Zn2Pt3 (R-3m)

Zn2Pt3 was modelled from Ir2Pt3 (R-3m) by replacing Ir by Zn.

r2SCAN: meta-GGA DFT (VASP), gave the structure
RPA@r2SCAN: random-phase approximation (VASP), at the r2SCAN geometry
PET-OMat-S: machine-learned potential, relaxed for itself

Computing times, on virtual CPUs of a shared Intel Xeon server
Method | k-points | One run
r2SCAN (VASP) | 14×14×14 | 3.4 min on 8 CPUs
RPA@r2SCAN (VASP) | n/a | 77 min on 16 CPUs
PET-OMat-S | n/a | under 1 s on 1 CPU
One run is the wall time to compute the 5-atom cell from scratch, at fixed geometry with those k-points, plus any analysis of its bands, orbitals and charges, which differs between methods. The RPA's time for a cell covers about twenty starts of its program, on the primitive cell and several k-meshes, which count as one run.

The RPA's numerical error is about 5 meV per atom in a crystal with a clear gap and 15 in one without, or at times three times that, so it doesn't resolve smaller differences. The density of states is a broadened average over interpolated bands, and can be 20% or more from the value at the Fermi level itself.

Property | r2SCAN | RPA@r2SCAN | PET-OMat-S
Formation energy (eV/atom) | −0.203 | −0.208 | −0.194
Volume per atom (Å³) | 14.80 | n/a | 15.17
Bulk modulus (GPa) | n/a | n/a | 158
Density of states at E_F (states/eV per atom) | 0.70 | n/a | n/a

It has no band gap in r2SCAN, and the states at the Fermi level are mainly Pt d.

At 0 K, PET-OMat-S finds no imaginary vibration in a supercell of 80 atoms.

data_Zn2Pt3
_symmetry_space_group_name_H-M 'R-3m'
_symmetry_Int_Tables_number 166
_cell_length_a 2.785
_cell_length_b 2.785
_cell_length_c 33.049
_cell_angle_alpha 90
_cell_angle_beta 90
_cell_angle_gamma 120
loop_
_atom_site_label
_atom_site_fract_x
_atom_site_fract_y
_atom_site_fract_z
Zn1 0 0 0.1994
Pt1 0 0 0
Pt2 0 0 0.4047